Computed properties of Ru2PtNi (Cmmm)

Ru2PtNi was derived from Fe2PtNi (Cmmm; itself made from NiFe by substitution) by replacing Fe by Ru.

How was it computed?
The geometry is from PBE (VASP, 500 eV cutoff) under symmetry constraints. Values from the machine-learned potential PET-OMat-S follow a separate relaxation.

Computing times, on virtual CPUs of a shared server
Method | k-points | One run
PBE (VASP) | 9×9×15 | 2.1 min on 1 CPU
r2SCAN (VASP) | 9×9×15 | 3.7 min on 2 CPUs
PET-OMat-S | n/a | 1.3 s on 1 CPU
One run is the wall time to compute the 4-atom cell from scratch, at fixed geometry with those k-points, plus any analysis of its bands, orbitals and charges, which differs between methods.

The properties listed below are for a state with no moment on Ni. The plasma energy is the unscreened one, from the bands' slopes on the Fermi surface, which was sampled on a fine grid of its own, and not on the k-mesh. It is not the plasmon's energy, which is shifted by transitions between bands. Among metals that have been measured, Drude fits to optical data mostly come within 10% of such values for simple and noble metals. They are up to about 40% lower for transition metals and their compounds, and lower still for strongly correlated ones. The mean over directions is a root mean square. Spin-orbit coupling can matter with Pt: in tests on metals with 5d elements, it lowered the plasma energy by 5% typically and 17% at most. The product ρλ of resistivity and mean free path follows from the Fermi surface alone, which was sampled on a fine grid of its own, and not on the k-mesh. It assumes one mean free path λ for all electrons, and gives neither ρ nor λ by itself. The smaller it is, the less resistivity a thin film's or wire's surfaces add. As a guide to real films it is rough: among metals that have been measured, fits to resistivity against thickness match it for some, and are larger for most, at times tenfold. The mean over directions is a harmonic one. Spin-orbit coupling can matter with Pt: in tests on W and Pt, it raised ρλ by 10 to 25%.

What does the calculation predict?
Formation energy (eV/atom): PBE gives 0.142, PET-OMat-S gives 0.150
Volume per atom (Å³): PBE gives 13.65, PET-OMat-S gives 13.63
Drude plasma energy (mean over directions), in eV: PBE gives 7.21
Resistivity times mean free path, ρλ (mean over directions), in 10⁻¹⁶ Ω m²: PBE gives 4.35

It has no band gap in PBE, and the states at the Fermi level are mainly Ru d and Ni d.

What is known of its stability?
At 0 K, PET-OMat-S finds no imaginary vibration in a supercell of 64 atoms. In PBE it is unstable against its elements.

Where are the atoms?
The crystal is orthorhombic (Cmmm). Its primitive cell in POSCAR format:
Ru2PtNi
1.0
2.6484 -3.8489 0
2.6484 3.8489 0
0 0 2.6789
Ru Ni Pt
2 1 1
Direct
0 0.5 0
0.5 0 0
0.5 0.5 0.5
0 0 0.5